Computed properties of CaLaNO (R3m)

This crystal was derived from SrLaNO (R3m) by replacing Sr by Ca.

r2SCAN: meta-GGA DFT (our DFT code), gave the structure
HSE06: hybrid DFT (our DFT code), at the r2SCAN geometry
PBEsol: plane-wave DFT (VASP), relaxed for itself

Computing times, on virtual CPUs of a shared AMD EPYC server
Method | k-points | One run
r2SCAN (our DFT code) | 9×9×9 | 54 s on 1 CPU
r2SCAN (VASP) | 9×9×9 | not given
PBEsol (VASP) | 9×9×9 | not given
mBJ (VASP) | 9×9×9 | not given
SCAN+rVV10 (VASP) | 9×9×9 | not given
HSE06 (our DFT code) | 5×5×5 | 76 s on 1 CPU
DD-RSH-CAM (VASP) | 5×5×5 | not given
HSE06+BSE (VASP) | 9×9×9 | not given
One run is the wall time to compute the 4-atom cell from scratch, at fixed geometry with those k-points, plus any analysis of its bands, orbitals and charges, which differs between methods. One run of DD-RSH-CAM (VASP) leaves out the run for its permittivity. The time of a method with +BSE in its name includes its semilocal bands and screening, but not the run whose gap it borrows.

For the thermal conductivity, force constants were fitted to randomly displaced supercells, with k-meshes of their own, for the phonons' Boltzmann equation with three-phonon, four-phonon and isotope scattering. The crystal is perfect, ordered and at its 0 K volume, and conduction and scattering by electrons are left out. With r2SCAN or PBEsol, half of about 90 measured crystals came within a fifth and nine in ten within a factor of 2, not counting the softest and most anharmonic, for which no value is given. Heat that tunnels between modes is added, by Wigner's formula. Where vibrations are sensitive to thermal motion, as here, PBEsol has typically come out a sixth too low. A learned potential lacks long-range dipole forces, and is typically 10 to 25% from DFT.

{"space_group": "R3m (No. 160, hexagonal axes)", "abc_angstrom": [3.627, 3.627, 17.435], "angles": [90, 90, 120], "sites": [["N", "3a", 0, 0, 0.2431], ["O", "3a", 0, 0, 0.7439], ["Ca", "3a", 0, 0, 0.999], ["La", "3a", 0, 0, 0.5033]]}

At 0 K, r2SCAN finds no imaginary vibration at the zone centre.

Band gap (eV): r2SCAN gives 2.14, HSE06 gives 2.90, PBEsol gives 1.69
Formation energy (eV/atom): r2SCAN gives −2.306, PBEsol gives −2.190
Volume per atom (Å³): r2SCAN gives 16.56, PBEsol gives 16.19
Mean lattice thermal conductivity at 300 K (W/(m K)): r2SCAN gives 5.03, PBEsol gives 4.55
Mean static permittivity: PBEsol gives 38.3

In r2SCAN the gap is nearly direct; the valence edge is mainly N p.